Crystal record: Ga2Al5N7 (C2/m)

The starting structure is that of AlN (Fm-3m), with 2/7 of the Al replaced by Ga in one ordered arrangement.

Our DFT code relaxed the cell in HSE06, with our DFT code's soft PAW datasets, plane waves to 420 eV, Gaussian smearing of 0.02 eV. A copy was also relaxed with r2SCAN (our DFT code) and r2SCAN+D3(BJ)+SOC (our DFT code).

Computing times, on virtual CPUs of a shared Intel Xeon server
Method | k-points | One run
HSE06 (our DFT code) | 7×7×4 | 2 min on 2 CPUs
HSE06 (VASP) | 4×4×3 | not given
r2SCAN (our DFT code) | 7×7×4 | 88 s on 1 CPU
SCAN+rVV10 (VASP) | 7×7×4 | not given
r2SCAN+D3(BJ)+SOC (our DFT code) | 7×7×4 | 2.2 min on 2 CPUs
HSE12s (our DFT code) | 4×4×2 | 72 s on 1 CPU
One run is the wall time to compute the 14-atom cell from scratch, at fixed geometry with those k-points, plus any analysis of its bands, orbitals and charges, which differs between methods. Semilocal runs correct the energies, forces and stresses of HSE06 (VASP) for a coarse k-mesh, and a single run's time leaves them out.

The crystal is monoclinic (C2/m). Its primitive cell in POSCAR format:
Ga2Al5N7
1.0
4.5673 -2.0413 0.001
4.5673 2.0413 0.001
-0.912 0 6.3989
N Al Ga
7 5 2
Direct
0.638 0.638 0.9256
0.9245 0.9245 0.7773
0.2151 0.2151 0.6393
0.5 0.5 0.5
0.7849 0.7849 0.3607
0.0755 0.0755 0.2227
0.362 0.362 0.0744
0.4267 0.4267 0.7825
0.7126 0.7126 0.641
0 0 0.5
0.2874 0.2874 0.359
0.5733 0.5733 0.2175
0.858 0.858 0.072
0.142 0.142 0.928

Al has 6 N at 2.01 to 2.06 Å; Ga has 6 N at 2.04 to 2.10 Å.

At 0 K, PBEsol in our DFT code finds no imaginary vibration at the zone centre.

Property | HSE06 | r2SCAN | r2SCAN+D3(BJ)+SOC
Band gap (eV) | 4.49 | 3.71 | 3.81
Formation energy (eV/atom) | −0.976 | −1.074 | −1.150
Volume per atom (Å³) | 8.52 | 8.57 | 8.48
Harmonic-mean electron mass (m_e) | n/a | 0.416 | n/a

In HSE06 the gap is indirect.